Computed properties of C7H4Cl2Se (P21/m)

This crystal was built from C7H4Br2O (P21/m) by replacing O by Se, then replacing Br by Cl.

How was it computed?
Our DFT code relaxed the cell in r2SCAN+D3(BJ), with our DFT code's soft PAW datasets, plane waves to 500 eV, Gaussian smearing of 0.02 eV. A copy was also relaxed with the hybrid HSE06+D3(BJ) (our DFT code).

Computing times, on virtual CPUs of a shared AMD EPYC server
Method | k-points | One run
r2SCAN+D3(BJ) (our DFT code) | 5×2×3 | 72 s on 1 CPU
r2SCAN+D3(BJ)-ATM (our DFT code) | 5×2×3 | 46 s on 1 CPU
DD-RSH-CAM (VASP) | 3×1×2 | not given
HSE06+D3(BJ) (our DFT code) | 4×2×2 | 79 s on 2 CPUs
One run is the wall time to compute the 28-atom cell from scratch, at fixed geometry with those k-points, plus any analysis of its bands, orbitals and charges, which differs between methods. One run of DD-RSH-CAM (VASP) leaves out the run for its permittivity. Semilocal runs correct the energies, forces and stresses of HSE06+D3(BJ) (our DFT code) for a coarse k-mesh, and a single run's time leaves them out.

The formation energy's elemental references include diamond-cubic C. HSE06+D3(BJ) (our DFT code): In tests on layered crystals, this functional made a layer's own lattice about 1% too small, and put the layers about 3% too close. The HSE06+D3(BJ) k-mesh is coarse, which can put its gap about 0.05 eV off.

Where are the atoms?
data_C7H4Cl2Se
_symmetry_space_group_name_H-M 'P21/m'
_symmetry_Int_Tables_number 11
_cell_length_a 3.899
_cell_length_b 12.754
_cell_length_c 7.569
_cell_angle_alpha 90
_cell_angle_beta 92.44
_cell_angle_gamma 90
loop_
_atom_site_label
_atom_site_fract_x
_atom_site_fract_y
_atom_site_fract_z
H1 0.2969 0.0477 0.4816
H2 0.4106 0.1571 0.2473
C1 0.0859 0.25 0.7624
C2 0.1707 0.1523 0.6783
C3 0.2741 0.1304 0.51
C4 0.346 0.1963 0.3686
Se1 0.1228 0.75 0.0266
Cl1 0.1276 0.04 0.8043

What is known of its stability?
At 0 K, rVV10 in our DFT code finds no imaginary vibration at the zone centre. In r2SCAN+D3(BJ) it is unstable against its elements.

What does the calculation predict?
Property | Method and value
Band gap (eV) | r2SCAN+D3(BJ) gives 1.09, HSE06+D3(BJ) gives 1.86
Formation energy (eV/atom) | r2SCAN+D3(BJ) gives 0.066, HSE06+D3(BJ) gives 0.119
Volume per atom (Å³) | r2SCAN+D3(BJ) gives 13.43, HSE06+D3(BJ) gives 13.54
Bulk modulus (GPa) | r2SCAN+D3(BJ) gives 11

In r2SCAN+D3(BJ) the gap is direct; the valence edge is mainly Se p; the conduction edge is mainly C p. The hybrid DD-RSH-CAM in the program VASP disagrees on the band gap, giving 2.61 eV.